Crystal record: Na2Ga2SeTe3 (Fmm2)

This crystal was built from In2Ga2SeTe3 (Fmm2; itself made from InGaTe2 by substitution) by replacing In by Na.

We optimised the atoms and lattice with plane-wave PBEsol in GPAW, keeping the symmetry. We then ran the hybrid HSE06 (VASP) and LAK (VASP) on the result. For comparison we relaxed it with the machine-learned potential PET-MAD-S 1.6.

Computing times, on virtual CPUs of a shared Intel Xeon server
Method | k-points | One run
PBEsol (GPAW) | 5×5×5 | 4.1 min on 2 CPUs
LAK (VASP) | 5×5×5 | not given
HSE06 (VASP) | 3×3×3 | not given
PET-MAD-S 1.6 | n/a | under 1 s on 1 CPU
One run is the wall time to compute the 8-atom cell from scratch, at fixed geometry with those k-points, plus any analysis of its bands, orbitals and charges, which differs between methods.

A machine-learned potential finds that this structure, once disturbed, distorts and gains at least 6 meV per atom. Spin-orbit coupling is left out of the properties listed below, though the crystal holds Te.

data_Na2Ga2SeTe3
_symmetry_space_group_name_H-M 'Fmm2'
_symmetry_Int_Tables_number 42
_cell_length_a 6.655
_cell_length_b 11.354
_cell_length_c 11.217
_cell_angle_alpha 90
_cell_angle_beta 90
_cell_angle_gamma 90
loop_
_atom_site_label
_atom_site_fract_x
_atom_site_fract_y
_atom_site_fract_z
Ga1 0.2432 0 0.0054
Se1 0 0 0.1704
Na1 0.25 0.25 0.2483
Te1 0 0 0.8196
Te2 0 0.3215 0.0013

Ga has 1 Se at 2.46 and 3 Te at 2.64 to 2.65 Å.

Band gap (eV): PBEsol gives 0.38, HSE06 gives 1.14, LAK gives 0.91
Formation energy (eV/atom): PBEsol gives −0.628, PET-MAD-S 1.6 gives −0.794
Volume per atom (Å³): PBEsol gives 26.49, PET-MAD-S 1.6 gives 27.61
Harmonic-mean electron mass (m_e): PBEsol gives 0.226
Harmonic-mean hole mass (m_e): PBEsol gives 0.47

In PBEsol the gap is indirect; the valence edge is mainly Te p; the conduction edge is mainly Ga s and Te p.

At 0 K, PET-MAD-S 1.6 finds a vibration that is very soft or unstable.